Relaxed structures: YAlSi

In YAlSi, every Y atom was replaced by Ca, Sc or Lu. Each began in the structure of YAlSi, and the atoms and the lattice relaxed within its symmetry.

YAlSi (I41md), relaxed in vdW-DF-cx (VASP):
{"group": "I4_1md", "cell": {"a": 4.071, "c": 14.457}, "sites": [["Al", "4a", 0, 0, 0.3339], ["Si", "4a", 0, 0, 0.1695], ["Y", "4a", 0, 0, 0.7497]]}

YAlSi (I41md), relaxed in r2SCAN+SOC (our DFT code):
{"group": "I4_1md", "cell": {"a": 4.107, "c": 14.434}, "sites": [["Al", "4a", 0, 0, 0.334], ["Si", "4a", 0, 0, 0.1691], ["Y", "4a", 0, 0, 0.7499]]}

CaAlSi (I41md), relaxed in vdW-DF-cx (VASP):
{"group": "I4_1md", "cell": {"a": 4.215, "c": 14.667}, "sites": [["Al", "4a", 0, 0, 0.3338], ["Ca", "4a", 0, 0, 0.7509], ["Si", "4a", 0, 0, 0.1684]]}

CaAlSi (I41md), relaxed in r2SCAN+SOC (our DFT code):
{"group": "I4_1md", "cell": {"a": 4.246, "c": 14.647}, "sites": [["Al", "4a", 0, 0, 0.3338], ["Ca", "4a", 0, 0, 0.7512], ["Si", "4a", 0, 0, 0.1682]]}

ScAlSi (I41md), relaxed in PBEsol (our DFT code):
{"group": "I4_1md", "cell": {"a": 3.847, "c": 14.621}, "sites": [["Al", "4a", 0, 0, 0.3331], ["Sc", "4a", 0, 0, 0.7464], ["Si", "4a", 0, 0, 0.1736]]}

ScAlSi (I41md), relaxed in vdW-DF-cx (VASP):
{"group": "I4_1md", "cell": {"a": 3.862, "c": 14.649}, "sites": [["Al", "4a", 0, 0, 0.3331], ["Sc", "4a", 0, 0, 0.7465], ["Si", "4a", 0, 0, 0.1735]]}

ScAlSi (I41md), relaxed in r2SCAN+SOC (our DFT code):
{"group": "I4_1md", "cell": {"a": 3.893, "c": 14.547}, "sites": [["Al", "4a", 0, 0, 0.3334], ["Sc", "4a", 0, 0, 0.7469], ["Si", "4a", 0, 0, 0.1728]]}

LuAlSi (I41md), relaxed in r2SCAN (our DFT code):
{"group": "I4_1md", "cell": {"a": 3.993, "c": 14.44}, "sites": [["Al", "4a", 0, 0, 0.3336], ["Lu", "4a", 0, 0, 0.7489], ["Si", "4a", 0, 0, 0.1706]]}

LuAlSi (I41md), relaxed in PBEsol (our DFT code):
{"group": "I4_1md", "cell": {"a": 3.952, "c": 14.474}, "sites": [["Al", "4a", 0, 0, 0.3334], ["Lu", "4a", 0, 0, 0.7486], ["Si", "4a", 0, 0, 0.1711]]}

LuAlSi (I41md), relaxed in vdW-DF-cx (VASP):
{"group": "I4_1md", "cell": {"a": 3.965, "c": 14.502}, "sites": [["Al", "4a", 0, 0, 0.3334], ["Lu", "4a", 0, 0, 0.7486], ["Si", "4a", 0, 0, 0.171]]}

LuAlSi (I41md), relaxed in r2SCAN+SOC (our DFT code):
{"group": "I4_1md", "cell": {"a": 3.986, "c": 14.452}, "sites": [["Al", "4a", 0, 0, 0.3336], ["Lu", "4a", 0, 0, 0.7488], ["Si", "4a", 0, 0, 0.1707]]}

LuAlSi (I41md), held on the lattice of YAlSi, relaxed in r2SCAN (our DFT code):
{"group": "I4_1md", "cell": {"a": 4.108, "c": 14.43}, "sites": [["Al", "4a", 0, 0, 0.3341], ["Lu", "4a", 0, 0, 0.7496], ["Si", "4a", 0, 0, 0.1694]]}

LuAlSi (I41md), held on the lattice of YAlSi, relaxed in PBEsol (our DFT code):
{"group": "I4_1md", "cell": {"a": 4.059, "c": 14.424}, "sites": [["Al", "4a", 0, 0, 0.3339], ["Lu", "4a", 0, 0, 0.7494], ["Si", "4a", 0, 0, 0.1698]]}

LuAlSi (I41md), held on the lattice of YAlSi, relaxed in vdW-DF-cx (VASP):
{"group": "I4_1md", "cell": {"a": 4.071, "c": 14.457}, "sites": [["Al", "4a", 0, 0, 0.3339], ["Lu", "4a", 0, 0, 0.7494], ["Si", "4a", 0, 0, 0.1698]]}

LuAlSi (I41md), held on the lattice of YAlSi, relaxed in r2SCAN+SOC (our DFT code):
{"group": "I4_1md", "cell": {"a": 4.107, "c": 14.436}, "sites": [["Al", "4a", 0, 0, 0.3341], ["Lu", "4a", 0, 0, 0.7495], ["Si", "4a", 0, 0, 0.1694]]}
